Relaxed structures: WMoSSe3

Biaxial strain was applied to WMoSSe3 in the (100) plane. Positive strain is tensile. Indices refer to the conventional cell of the ordered crystal (Cm). The atoms and the rest of the lattice relaxed, so that the only stress is the imposed one.

WMoSSe3 (Cm), -0.8% biaxial strain in the (100) plane, relaxed in PBE+D3(BJ):
{"group": "Cm", "cell": {"a": 25.983, "b": 3.22, "c": 5.572, "beta": 102.37}, "sites": [["Mo", "2a", 0.1251, 0.5, 0.2919], ["Mo", "2a", 0.375, 0.5, 0.2089], ["S", "2a", 0.0648, 0.5, 0.8977], ["S", "2a", 0.1852, 0, 0.5185], ["Se", "2a", 0.0573, 0, 0.3888], ["Se", "2a", 0.1926, 0.5, 0.0252], ["Se", "2a", 0.3079, 0.5, 0.4755], ["Se", "2a", 0.3081, 0, 0.9755], ["Se", "2a", 0.4419, 0, 0.1092], ["Se", "2a", 0.4422, 0.5, 0.6096], ["W", "2a", 0.1249, 0, 0.7898], ["W", "2a", 0.375, 0, 0.7092]]}

WMoSSe3 (Cm), -1.6% biaxial strain in the (100) plane, relaxed in PBE+D3(BJ):
{"group": "Cm", "cell": {"a": 26.051, "b": 3.194, "c": 5.527, "beta": 102.23}, "sites": [["Mo", "2a", 0.1251, 0.5, 0.2919], ["Mo", "2a", 0.375, 0.5, 0.209], ["S", "2a", 0.0646, 0.5, 0.8976], ["S", "2a", 0.1854, 0, 0.5185], ["Se", "2a", 0.0571, 0, 0.3886], ["Se", "2a", 0.1928, 0.5, 0.0254], ["Se", "2a", 0.3077, 0.5, 0.4753], ["Se", "2a", 0.308, 0, 0.9755], ["Se", "2a", 0.4421, 0, 0.1094], ["Se", "2a", 0.4424, 0.5, 0.6098], ["W", "2a", 0.1249, 0, 0.7898], ["W", "2a", 0.375, 0, 0.7092]]}

WMoSSe3 (Cm), -2.4% biaxial strain in the (100) plane, relaxed in PBE+D3(BJ):
{"group": "Cm", "cell": {"a": 26.12, "b": 3.168, "c": 5.482, "beta": 102.09}, "sites": [["Mo", "2a", 0.1251, 0.5, 0.2918], ["Mo", "2a", 0.375, 0.5, 0.209], ["S", "2a", 0.0644, 0.5, 0.8976], ["S", "2a", 0.1855, 0, 0.5185], ["Se", "2a", 0.057, 0, 0.3884], ["Se", "2a", 0.1929, 0.5, 0.0257], ["Se", "2a", 0.3075, 0.5, 0.4751], ["Se", "2a", 0.3078, 0, 0.9754], ["Se", "2a", 0.4422, 0, 0.1096], ["Se", "2a", 0.4426, 0.5, 0.6098], ["W", "2a", 0.1249, 0, 0.7899], ["W", "2a", 0.375, 0, 0.7091]]}

WMoSSe3 (Cm), -2.4% biaxial strain in the (100) plane, other dimensions held, relaxed in PBE+D3(BJ):
{"group": "Cm", "cell": {"a": 25.892, "b": 3.168, "c": 5.482, "beta": 102.21}, "sites": [["Mo", "2a", 0.1251, 0.5, 0.2919], ["Mo", "2a", 0.375, 0.5, 0.2091], ["S", "2a", 0.0639, 0.5, 0.897], ["S", "2a", 0.1861, 0, 0.5192], ["Se", "2a", 0.0564, 0, 0.3878], ["Se", "2a", 0.1935, 0.5, 0.0262], ["Se", "2a", 0.3069, 0.5, 0.4745], ["Se", "2a", 0.3073, 0, 0.9747], ["Se", "2a", 0.4428, 0, 0.1101], ["Se", "2a", 0.4432, 0.5, 0.6106], ["W", "2a", 0.1249, 0, 0.7899], ["W", "2a", 0.375, 0, 0.709]]}
